Relaxed structures: V5Ge3

A uniaxial stress strained V5Ge3 along [1-100]. Positive strain is tensile. The atoms and the rest of the lattice relaxed, so that the only stress is the imposed one.

V5Ge3 (P63/mcm), spin-polarized, unstable to distortion according to a learned potential, relaxed in r2SCAN (VASP) (doubtful):
{"group": "P6_3/mcm", "cell": {"a": 7.262, "c": 4.945}, "sites": [["Ge", "6g", 0, 0.3891, 0.75], ["V", "4d", "1/3", "2/3", 0], ["V", "6g", 0, 0.2507, 0.25]]}

V5Ge3 (P63/mcm), spin-polarized, unstable to distortion according to a learned potential, relaxed in PBEsol (GPAW):
{"group": "P6_3/mcm", "cell": {"a": 7.194, "c": 4.891}, "sites": [["Ge", "6g", 0, 0.3931, 0.75], ["V", "4d", "1/3", "2/3", 0], ["V", "6g", 0, 0.2415, 0.25]]}

V5Ge3 (P63/mcm), -2% uniaxial strain along [1-100], spin-polarized, relaxed in r2SCAN (VASP) (doubtful):
{"group": "Cmcm", "cell": {"a": 12.328, "b": 7.326, "c": 4.953}, "sites": [["Ge", "4c", 0, 0.3875, 0.25], ["Ge", "8g", 0.1951, 0.1959, 0.75], ["V", "4c", 0, 0.2565, 0.75], ["V", "8e", 0.1675, 0.5, 0], ["V", "8g", 0.124, 0.1214, 0.25]]}

V5Ge3 (P63/mcm), -2% uniaxial strain along [1-100], spin-polarized, relaxed in PBEsol (GPAW):
{"group": "Cmcm", "cell": {"a": 12.211, "b": 7.282, "c": 4.9}, "sites": [["Ge", "4c", 0, 0.392, 0.25], ["Ge", "8g", 0.1972, 0.1982, 0.75], ["V", "4c", 0, 0.251, 0.75], ["V", "8e", 0.1676, 0.5, 0], ["V", "8g", 0.117, 0.1159, 0.25]]}

V5Ge3 (P63/mcm), -1% uniaxial strain along [1-100], spin-polarized, relaxed in r2SCAN (VASP) (doubtful):
{"group": "Cmcm", "cell": {"a": 12.454, "b": 7.294, "c": 4.949}, "sites": [["Ge", "4c", 0, 0.3884, 0.25], ["Ge", "8g", 0.1948, 0.1952, 0.75], ["V", "4c", 0, 0.2536, 0.75], ["V", "8e", 0.1671, 0.5, 0], ["V", "8g", 0.1247, 0.1234, 0.25]]}

V5Ge3 (P63/mcm), -1% uniaxial strain along [1-100], spin-polarized, relaxed in PBEsol (GPAW):
{"group": "Cmcm", "cell": {"a": 12.335, "b": 7.245, "c": 4.894}, "sites": [["Ge", "4c", 0, 0.3926, 0.25], ["Ge", "8g", 0.1968, 0.1974, 0.75], ["V", "4c", 0, 0.2478, 0.75], ["V", "8e", 0.1672, 0.5, 0], ["V", "8g", 0.1184, 0.1182, 0.25]]}

V5Ge3 (P63/mcm), +1% uniaxial strain along [1-100], spin-polarized, relaxed in r2SCAN (VASP) (doubtful):
{"group": "Cmcm", "cell": {"a": 12.705, "b": 7.233, "c": 4.942}, "sites": [["Ge", "4c", 0, 0.3897, 0.75], ["Ge", "8g", 0.1943, 0.1938, 0.25], ["V", "4c", 0, 0.2483, 0.25], ["V", "8e", 0.1662, 0.5, 0], ["V", "8g", 0.1261, 0.1274, 0.75]]}

V5Ge3 (P63/mcm), +1% uniaxial strain along [1-100], spin-polarized, relaxed in PBEsol (GPAW):
{"group": "Cmcm", "cell": {"a": 12.585, "b": 7.142, "c": 4.886}, "sites": [["Ge", "4c", 0, 0.3943, 0.75], ["Ge", "8g", 0.1966, 0.196, 0.25], ["V", "4c", 0, 0.2319, 0.25], ["V", "8e", 0.1662, 0.5, 0], ["V", "8g", 0.1222, 0.1226, 0.75]]}

V5Ge3 (P63/mcm), +2% uniaxial strain along [1-100], spin-polarized, relaxed in r2SCAN (VASP) (doubtful):
{"group": "Cmcm", "cell": {"a": 12.831, "b": 7.204, "c": 4.939}, "sites": [["Ge", "4c", 0, 0.3901, 0.75], ["Ge", "8g", 0.194, 0.1932, 0.25], ["V", "4c", 0, 0.246, 0.25], ["V", "8e", 0.1657, 0.5, 0], ["V", "8g", 0.1268, 0.1291, 0.75]]}

V5Ge3 (P63/mcm), +2% uniaxial strain along [1-100], spin-polarized, relaxed in PBEsol (GPAW) (doubtful: this method may have relaxed the cell to another structure than the given one):
{"group": "Cmcm", "cell": {"a": 12.709, "b": 7.094, "c": 4.863}, "sites": [["Ge", "4c", 0, 0.3978, 0.75], ["Ge", "8g", 0.1982, 0.1972, 0.25], ["V", "4c", 0, 0.186, 0.25], ["V", "8e", 0.1658, 0.5, 0], ["V", "8g", 0.1213, 0.1212, 0.75]]}

V5Ge3 (P63/mcm), +2% uniaxial strain along [1-100], other dimensions held, spin-polarized, relaxed in r2SCAN (VASP) (doubtful):
{"group": "Cmcm", "cell": {"a": 12.831, "b": 7.263, "c": 4.945}, "sites": [["Ge", "4c", 0, 0.3891, 0.75], ["Ge", "8g", 0.1938, 0.1932, 0.25], ["V", "4c", 0, 0.2486, 0.25], ["V", "8e", 0.166, 0.5, 0], ["V", "8g", 0.127, 0.1287, 0.75]]}

V5Ge3 (P63/mcm), +2% uniaxial strain along [1-100], other dimensions held, spin-polarized, relaxed in PBEsol (GPAW):
{"group": "Cmcm", "cell": {"a": 12.709, "b": 7.194, "c": 4.891}, "sites": [["Ge", "4c", 0, 0.3936, 0.75], ["Ge", "8g", 0.1962, 0.1956, 0.25], ["V", "4c", 0, 0.2324, 0.25], ["V", "8e", 0.1662, 0.5, 0], ["V", "8g", 0.1229, 0.1234, 0.75]]}
